Relaxed structures: SnGe2Si4

In SnGe2Si4, one Sn atom in 4 (next to 1 Ge, 1 Si and 2 Sn) was replaced by As, Sb or Tl. All runs used one cell of 28 atoms, in which the atoms and the lattice relaxed.

As substituting for Sn (next to 1 Ge, 1 Si and 2 Sn) in SnGe2Si4 (P1), 1 in 4, relaxed in r2SCAN:
28
Lattice="6.5939 1.9887 0.0042 0.0061 7.9345 0.003 -1.1953 -3.9636 11.9119" pbc="T T T"
Ge 1.759 2.002 0.989
Ge 1.758 5.939 1.021
Si 5.933 3.973 1.325
Si 5.955 7.937 1.356
Si 5.349 1.996 2.51
Si 5.367 5.947 2.538
Si 3.022 2.007 3.054
Si 3.033 5.935 3.071
Si 2.391 0.007 4.203
Si 2.404 3.966 4.25
Si 0.022 0.009 4.5
Si 0.038 3.957 4.553
Si 6.001 3.951 5.694
Si 6.004 7.96 5.653
Ge 3.687 0.003 6.263
Ge 3.667 3.974 6.318
Si 3.237 1.963 7.584
Si 3.185 5.981 7.58
Sn 0.652 -1.954 7.886
Sn 0.702 1.967 7.918
As -0.011 0.007 9.543
Sn -0.039 3.977 9.589
Ge 4.109 1.99 9.829
Ge 3.998 5.954 9.836
Ge 3.505 0.012 11.152
Ge 3.545 3.965 11.184
Si 1.164 0.025 11.658
Si 1.231 3.958 11.772

As substituting for Sn (next to 1 Ge, 1 Si and 2 Sn) in SnGe2Si4 (P1), 1 in 4, relaxed in PBEsol:
28
Lattice="6.5786 1.9866 0.0046 0.0069 7.9233 0.0026 -1.192 -3.9588 11.8852" pbc="T T T"
Ge 1.753 2.002 0.99
Ge 1.75 5.929 1.028
Si 5.918 3.968 1.326
Si 5.938 7.927 1.36
Si 5.332 1.995 2.503
Si 5.353 5.939 2.534
Si 3.015 2.006 3.051
Si 3.029 5.925 3.071
Si 2.383 0.008 4.188
Si 2.4 3.96 4.243
Si 0.023 0.01 4.484
Si 0.042 3.951 4.54
Si 5.991 7.949 5.63
Si 5.988 3.946 5.676
Ge 3.676 0.002 6.242
Ge 3.659 3.969 6.305
Si 3.238 1.959 7.564
Si 3.182 5.974 7.559
Sn 0.649 -1.958 7.863
Sn 0.704 1.97 7.897
As -0.004 0.006 9.513
Sn -0.04 3.97 9.576
Ge 4.105 1.986 9.805
Ge 3.98 5.945 9.815
Ge 3.498 0.014 11.129
Ge 3.541 3.957 11.162
Si 1.159 0.026 11.632
Si 1.231 3.95 11.757

As substituting for Sn (next to 1 Ge, 1 Si and 2 Sn) in SnGe2Si4 (P1), 1 in 4, relaxed in HSE06:
28
Lattice="6.5924 1.9882 0.0028 0.0065 7.9313 0.0028 -1.1976 -3.9624 11.9115" pbc="T T T"
Ge 1.756 2.002 0.988
Ge 1.755 5.937 1.02
Si 5.929 3.971 1.328
Si 5.951 7.935 1.359
Si 5.346 1.995 2.514
Si 5.364 5.945 2.54
Si 3.02 2.006 3.053
Si 3.032 5.932 3.07
Si 2.388 0.007 4.202
Si 2.401 3.965 4.249
Si 0.022 0.008 4.502
Si 0.038 3.956 4.553
Si 6.001 3.95 5.695
Si 6.003 7.956 5.654
Ge 3.683 0.003 6.261
Ge 3.665 3.972 6.316
Si 3.233 1.963 7.583
Si 3.181 5.979 7.579
Sn 0.651 -1.954 7.886
Sn 0.702 1.967 7.916
As -0.011 0.007 9.534
Sn -0.037 3.974 9.584
Ge 4.111 1.988 9.827
Ge 3.999 5.951 9.834
Ge 3.503 0.011 11.151
Ge 3.543 3.964 11.184
Si 1.159 0.025 11.652
Si 1.226 3.956 11.767

Sb substituting for Sn (next to 1 Ge, 1 Si and 2 Sn) in SnGe2Si4 (P1), 1 in 4, relaxed in r2SCAN:
28
Lattice="6.6243 1.9998 0.021 0.0055 7.9808 0.0015 -1.1694 -3.9889 11.9591" pbc="T T T"
Ge 1.77 1.994 1.055
Ge 1.77 5.993 1.066
Si 5.973 3.995 1.362
Si 5.98 7.985 1.369
Si 5.386 2.002 2.538
Si 5.392 5.988 2.546
Si 3.057 2.005 3.104
Si 3.06 5.98 3.109
Si 2.424 0.004 4.251
Si 2.429 3.991 4.268
Si 0.043 0.001 4.511
Si 0.048 3.987 4.529
Si 6.04 3.984 5.674
Si 6.042 7.994 5.663
Ge 3.726 -0.001 6.31
Ge 3.723 3.997 6.331
Si 3.261 1.986 7.599
Si 3.247 6 7.61
Sn 0.707 -2.052 7.849
Sn 0.725 2.06 7.856
Sb 0.009 0.005 9.576
Sn -0.012 3.995 9.629
Ge 4.017 2.002 9.891
Ge 4.042 5.986 9.883
Ge 3.562 -0.007 11.237
Ge 3.565 4.005 11.251
Si 1.25 0.011 11.84
Si 1.251 3.989 11.835

Sb substituting for Sn (next to 1 Ge, 1 Si and 2 Sn) in SnGe2Si4 (P1), 1 in 4, relaxed in PBEsol:
28
Lattice="6.6066 1.9973 0.02 0.0066 7.9672 0.0014 -1.1685 -3.9824 11.9322" pbc="T T T"
Ge 1.763 1.991 1.059
Ge 1.762 5.982 1.072
Si 5.954 3.989 1.361
Si 5.962 7.972 1.372
Si 5.366 2 2.529
Si 5.375 5.977 2.537
Si 3.049 2.003 3.103
Si 3.055 5.969 3.109
Si 2.416 0.004 4.239
Si 2.423 3.984 4.261
Si 0.044 0.001 4.493
Si 0.051 3.978 4.513
Si 6.024 7.98 5.634
Si 6.025 3.978 5.652
Ge 3.713 -0.001 6.293
Ge 3.713 3.99 6.317
Si 3.259 1.984 7.58
Si 3.241 5.99 7.589
Sn 0.701 -2.058 7.821
Sn 0.725 2.068 7.833
Sb 0.016 0.006 9.546
Sn -0.016 3.99 9.617
Ge 4.008 1.999 9.868
Ge 4.02 5.976 9.86
Ge 3.553 -0.005 11.212
Ge 3.559 3.998 11.228
Si 1.242 0.012 11.817
Si 1.248 3.98 11.819

Sb substituting for Sn (next to 1 Ge, 1 Si and 2 Sn) in SnGe2Si4 (P1), 1 in 4, relaxed in HSE06:
28
Lattice="6.619 1.9989 0.0219 0.0052 7.9783 -0.0007 -1.1657 -3.9909 11.951" pbc="T T T"
Ge 1.768 1.991 1.055
Ge 1.765 5.993 1.063
Si 5.967 3.993 1.368
Si 5.972 7.981 1.372
Si 5.381 2 2.541
Si 5.386 5.986 2.548
Si 3.055 2.004 3.104
Si 3.057 5.978 3.107
Si 2.422 0.004 4.247
Si 2.426 3.99 4.264
Si 0.045 0.004 4.507
Si 0.049 3.991 4.524
Si 6.037 3.988 5.665
Si 6.041 7.995 5.661
Ge 3.723 -0.002 6.305
Ge 3.719 3.995 6.324
Si 3.255 1.984 7.594
Si 3.243 5.998 7.601
Sn 0.709 -2.056 7.845
Sn 0.722 2.049 7.852
Sb 0.021 -0.005 9.572
Sn -0.009 3.987 9.614
Ge 4.026 1.995 9.882
Ge 4.043 5.981 9.873
Ge 3.566 -0.01 11.231
Ge 3.568 3.998 11.241
Si 1.251 0.007 11.832
Si 1.25 3.983 11.817

Tl substituting for Sn (next to 1 Ge, 1 Si and 2 Sn) in SnGe2Si4 (P1), 1 in 4, relaxed in r2SCAN:
28
Lattice="6.6663 1.9553 -0.006 -0.0006 7.8235 -0.0001 -1.2225 -3.9118 12.1231" pbc="T T T"
Ge 1.776 1.949 1.103
Ge 1.784 5.873 1.079
Si 6.018 3.914 1.326
Si 6.013 7.82 1.314
Si 5.418 1.952 2.54
Si 5.411 5.871 2.541
Si 3.078 1.943 3.137
Si 3.069 5.88 3.128
Si 2.44 -0.002 4.345
Si 2.431 3.913 4.314
Si 0.033 3.913 4.546
Si 0.036 -0.001 4.55
Si 6.047 3.914 5.707
Si 6.066 7.82 5.722
Ge 3.753 0 6.402
Ge 3.733 3.911 6.381
Si 3.207 1.959 7.697
Si 3.232 5.863 7.704
Sn 0.7 -1.87 7.933
Sn 0.678 1.868 7.914
Sn -0.04 3.908 9.708
Tl -0.11 0.004 9.898
Ge 3.976 1.956 9.979
Ge 4.044 5.868 9.988
Ge 3.527 0.002 11.374
Ge 3.508 3.911 11.362
Si 1.24 -0.013 12.034
Si 1.194 3.924 11.965

Tl substituting for Sn (next to 1 Ge, 1 Si and 2 Sn) in SnGe2Si4 (P1), 1 in 4, relaxed in PBEsol:
28
Lattice="6.6568 1.9458 -0.0016 -0.002 7.7902 -0.0007 -1.2118 -3.8958 12.1006" pbc="T T T"
Ge 1.767 1.937 1.121
Ge 1.779 5.851 1.089
Si 6.006 3.898 1.329
Si 6.005 7.784 1.314
Si 5.408 1.941 2.533
Si 5.399 5.845 2.541
Si 3.083 1.931 3.142
Si 3.07 5.858 3.131
Si 2.438 -0.002 4.347
Si 2.429 3.895 4.306
Si 0.043 0 4.527
Si 0.042 3.894 4.527
Si 6.037 3.894 5.686
Si 6.064 7.787 5.7
Ge 3.76 -0.003 6.389
Ge 3.726 3.895 6.365
Si 3.21 1.949 7.678
Si 3.239 5.838 7.694
Sn 0.708 -1.833 7.907
Sn 0.681 1.83 7.885
Sn -0.023 3.89 9.683
Tl -0.12 0.005 9.916
Ge 3.957 1.949 9.958
Ge 4.05 5.839 9.969
Ge 3.535 -0.003 11.357
Ge 3.509 3.896 11.351
Si 1.197 3.909 11.948
Si 1.255 -0.017 12.032

Tl substituting for Sn (next to 1 Ge, 1 Si and 2 Sn) in SnGe2Si4 (P1), 1 in 4, relaxed in HSE06:
28
Lattice="6.6637 1.9552 -0.0078 -0.0005 7.8223 -0.0001 -1.2254 -3.9112 12.1233" pbc="T T T"
Ge 1.773 1.949 1.102
Ge 1.78 5.872 1.078
Si 6.012 3.913 1.33
Si 6.008 7.82 1.317
Si 5.414 1.952 2.542
Si 5.407 5.87 2.543
Si 3.075 1.943 3.137
Si 3.067 5.879 3.128
Si 2.436 -0.002 4.343
Si 2.428 3.912 4.313
Si 0.033 3.912 4.546
Si 0.036 -0.001 4.551
Si 6.046 3.913 5.705
Si 6.064 7.819 5.72
Ge 3.749 0 6.401
Ge 3.729 3.91 6.379
Si 3.203 1.959 7.697
Si 3.229 5.862 7.704
Sn 0.7 -1.871 7.93
Sn 0.677 1.87 7.911
Sn -0.041 3.908 9.706
Tl -0.109 0.004 9.889
Ge 3.978 1.955 9.979
Ge 4.042 5.868 9.988
Ge 3.522 0.002 11.376
Ge 3.504 3.91 11.363
Si 1.231 -0.013 12.028
Si 1.188 3.923 11.963
